Computed properties of Sb4PO4I (C2/m)

This crystal was derived from Bi4AsO4I (C2/m; itself made from Bi2O2Se by substitution) by replacing As by P, then replacing Bi by Sb.

Structure relaxed by r2SCAN in our DFT code. Also run on that structure: the hybrid HSE06 (our DFT code). Relaxed separately: PBEsol (our DFT code) and the machine-learned potential MACE-MPA-0.

Computing times, on virtual CPUs of a shared Intel Xeon (Granite Rapids) server
Method | k-points | One run
r2SCAN (our DFT code) | 9×9×4 | 3.4 min on 2 CPUs
r2SCAN (VASP) | 9×9×4 | not given
PBEsol (our DFT code) | 9×9×4 | 2.7 min on 1 CPU
r2SCAN+rVV10 (our DFT code) | 9×9×4 | 4.5 min on 1 CPU
HSE06 (our DFT code) | 5×5×3 | 3.7 min on 4 CPUs
MACE-MPA-0 | n/a | under 1 s on 1 CPU
One run is the wall time to compute the 10-atom cell from scratch, at fixed geometry with those k-points, plus any analysis of its bands, orbitals and charges, which differs between methods.

A machine-learned potential finds that this structure, once disturbed, distorts and gains at least 21 meV per atom. Spin-orbit coupling is left out of the properties listed below, though the crystal holds I. The formation energy's elemental references include the I2 molecule and orthorhombic P. The density of states is a broadened average over interpolated bands, and can be 20% or more from the value at the Fermi level itself.

The crystal is monoclinic, C2/m (No. 12), with a = 12.591 Å, b = 3.765 Å, c = 8.236 Å, β = 104.7°. Its sites are O 4i (0.7475, 0, 0.104), 4i (0.2555, 0, 0.377); P 2c (0, 0, 1/2); I 2a (0, 0, 0); Sb 4i (0.3301, 0, 0.157), 4i (0.3734, 0, 0.599).

Band gap (eV): r2SCAN gives 0.16, HSE06 gives 0.44, PBEsol gives 0.00
Formation energy (eV/atom): r2SCAN gives −0.807, PBEsol gives −0.841, MACE-MPA-0 gives −0.900
Volume per atom (Å³): r2SCAN gives 18.88, PBEsol gives 17.91, MACE-MPA-0 gives 20.61
Bulk modulus (GPa): MACE-MPA-0 gives 29
Density of states at E_F (states/eV per atom): PBEsol gives 0.03

At 0 K, MACE-MPA-0 finds it unstable, with imaginary vibration at the zone centre (down to 63i cm⁻¹).